Relaxed structures: In2Al3N5

Biaxial strain was applied to In2Al3N5 in the (0001) plane. Positive strain is tensile. Indices refer to the conventional cell of the ordered crystal (R-3m). The atoms and the rest of the lattice relaxed, so that the only stress is the imposed one.

In2Al3N5 (R-3m), -1.2% biaxial strain in the (0001) plane, relaxed in PBE (VASP):
{"group": "R-3m", "cell": {"a": 3.021, "c": 38.147}, "sites": [["Al", "3b", 0, 0, 0.5], ["Al", "6c", 0, 0, 0.3027], ["In", "6c", 0, 0, 0.0986], ["N", "3a", 0, 0, 0], ["N", "6c", 0, 0, 0.1959], ["N", "6c", 0, 0, 0.3931]]}

In2Al3N5 (R-3m), +1.2% biaxial strain in the (0001) plane, relaxed in PBE (VASP):
{"group": "R-3m", "cell": {"a": 3.094, "c": 37.849}, "sites": [["Al", "3b", 0, 0, 0.5], ["Al", "6c", 0, 0, 0.3026], ["In", "6c", 0, 0, 0.0987], ["N", "3a", 0, 0, 0], ["N", "6c", 0, 0, 0.196], ["N", "6c", 0, 0, 0.3933]]}

In2Al3N5 (R-3m), +2.4% biaxial strain in the (0001) plane, relaxed in PBE (VASP):
{"group": "R-3m", "cell": {"a": 3.131, "c": 37.703}, "sites": [["Al", "3b", 0, 0, 0.5], ["Al", "6c", 0, 0, 0.3025], ["In", "6c", 0, 0, 0.0987], ["N", "3a", 0, 0, 0], ["N", "6c", 0, 0, 0.196], ["N", "6c", 0, 0, 0.3934]]}

In2Al3N5 (R-3m), +2.4% biaxial strain in the (0001) plane, relaxed in r2SCAN (VASP):
{"group": "R-3m", "cell": {"a": 3.104, "c": 37.383}, "sites": [["Al", "3b", 0, 0, 0.5], ["Al", "6c", 0, 0, 0.3025], ["In", "6c", 0, 0, 0.0987], ["N", "3a", 0, 0, 0], ["N", "6c", 0, 0, 0.1962], ["N", "6c", 0, 0, 0.3936]]}

In2Al3N5 (R-3m), +2.4% biaxial strain in the (0001) plane, other dimensions held, relaxed in PBE (VASP):
{"group": "R-3m", "cell": {"a": 3.131, "c": 37.996}, "sites": [["Al", "3b", 0, 0, 0.5], ["Al", "6c", 0, 0, 0.3025], ["In", "6c", 0, 0, 0.0987], ["N", "3a", 0, 0, 0], ["N", "6c", 0, 0, 0.196], ["N", "6c", 0, 0, 0.3933]]}
